Relaxed structures: SnSiC2

The amount of B in SnSiC2 was varied, by putting it in place of one Si atom (site 2 of 2) in cells of 32 and 16 atoms. In each cell the atoms and the lattice relaxed.

B substituting for Si (site 2 of 2) in SnSiC2 (P3m1), 12.5% B, relaxed in PBE (VASP):
{"group": "P3m1", "cell": {"a": 6.632, "c": 11.01}, "sites": [["B", "1a", 0, 0, 0.6674], ["C", "1a", 0, 0, 0.0047], ["C", "1a", 0, 0, 0.5136], ["C", "1b", "1/3", "2/3", 0.724], ["C", "1c", "2/3", "1/3", 0.2787], ["C", "3d", 0.0002, 0.5001, 0.5016], ["C", "3d", 0.166, 0.3319, 0.2803], ["C", "3d", 0.3186, 0.1593, 0.7197], ["C", "3d", 0.5009, 0.0018, 0.0041], ["Si", "1c", "2/3", "1/3", 0.4491], ["Si", "3d", 0.1648, 0.3296, 0.4518], ["Si", "3d", 0.5006, 0.0013, 0.6735], ["Sn", "1a", 0, 0, 0.1986], ["Sn", "1b", "1/3", "2/3", 0.9234], ["Sn", "3d", 0.0003, 0.5002, 0.1996], ["Sn", "3d", 0.331, 0.1655, 0.9189]]}

B substituting for Si (site 2 of 2) in SnSiC2 (P3m1), 25% B, relaxed in PBE (VASP):
16
Lattice="3.2551 0 0 -1.6276 2.9395 -0.0604 0 -0.4576 21.939" pbc="T T T"
C -0.012 2.071 0.067
Sn -0.012 2.116 2.234
C 1.616 1.113 3.119
Si 1.616 1.194 5.004
C -0.012 2.159 5.576
B -0.012 2.275 7.164
C 1.616 2.347 7.826
Sn 1.616 2.422 9.986
C -0.012 1.423 10.938
Sn -0.012 1.465 13.082
C 1.616 0.465 13.991
Si 1.616 0.524 15.855
C -0.012 1.519 16.445
Si -0.012 1.58 18.338
C -0.012 -0.364 18.953
Sn -0.012 -0.326 21.175
